Relaxed structures: Ga3PAs2

In Ga3PAs2, every P atom was replaced by N or Sb. Each began in the structure of Ga3PAs2, and the atoms and the lattice relaxed within its symmetry.

Ga3PAs2 (P3m1), relaxed in PBEsol (VASP):
{"group": "P3m1", "cell": {"a": 3.95, "c": 9.681}, "sites": [["As", "1b", "1/3", "2/3", 0.7471], ["As", "1c", "2/3", "1/3", 0.0866], ["Ga", "1a", 0, 0, 0.66], ["Ga", "1b", "1/3", "2/3", 0.9998], ["Ga", "1c", "2/3", "1/3", 0.34], ["P", "1a", 0, 0, 0.4165]]}

Ga3PAs2 (P3m1), relaxed in LDA (GPAW):
{"group": "P3m1", "cell": {"a": 3.935, "c": 9.643}, "sites": [["As", "1b", "1/3", "2/3", 0.7475], ["As", "1c", "2/3", "1/3", 0.0864], ["Ga", "1a", 0, 0, 0.6607], ["Ga", "1b", "1/3", "2/3", 0.9999], ["Ga", "1c", "2/3", "1/3", 0.3393], ["P", "1a", 0, 0, 0.4163]]}

Ga3PAs2 (P3m1), relaxed in r2SCAN (GPAW):
{"group": "P3m1", "cell": {"a": 3.968, "c": 9.722}, "sites": [["As", "1b", "1/3", "2/3", 0.7474], ["As", "1c", "2/3", "1/3", 0.0862], ["Ga", "1a", 0, 0, 0.6609], ["Ga", "1b", "1/3", "2/3", 0.9999], ["Ga", "1c", "2/3", "1/3", 0.3391], ["P", "1a", 0, 0, 0.4165]]}

Ga3PAs2 (P3m1), relaxed in PBE+D4 (CP2K):
{"group": "P3m1", "cell": {"a": 3.959, "c": 9.722}, "sites": [["As", "1b", "1/3", "2/3", 0.7474], ["As", "1c", "2/3", "1/3", 0.0867], ["Ga", "1a", 0, 0, 0.6601], ["Ga", "1b", "1/3", "2/3", 0.9993], ["Ga", "1c", "2/3", "1/3", 0.3397], ["P", "1a", 0, 0, 0.4167]]}

Ga3NAs2 (P3m1), relaxed in PBEsol (VASP):
{"group": "P3m1", "cell": {"a": 3.745, "c": 9.265}, "sites": [["As", "1b", "1/3", "2/3", 0.7368], ["As", "1c", "2/3", "1/3", 0.1012], ["Ga", "1a", 0, 0, 0.6288], ["Ga", "1b", "1/3", "2/3", 0.9978], ["Ga", "1c", "2/3", "1/3", 0.366], ["N", "1a", 0, 0, 0.4194]]}

Ga3SbAs2 (P3m1), relaxed in PBE+D4 (CP2K):
{"group": "P3m1", "cell": {"a": 4.131, "c": 10.128}, "sites": [["As", "1b", "1/3", "2/3", 0.7572], ["As", "1c", "2/3", "1/3", 0.0768], ["Ga", "1a", 0, 0, 0.6786], ["Ga", "1b", "1/3", "2/3", 0.0023], ["Ga", "1c", "2/3", "1/3", 0.3182], ["Sb", "1a", 0, 0, 0.4169]]}
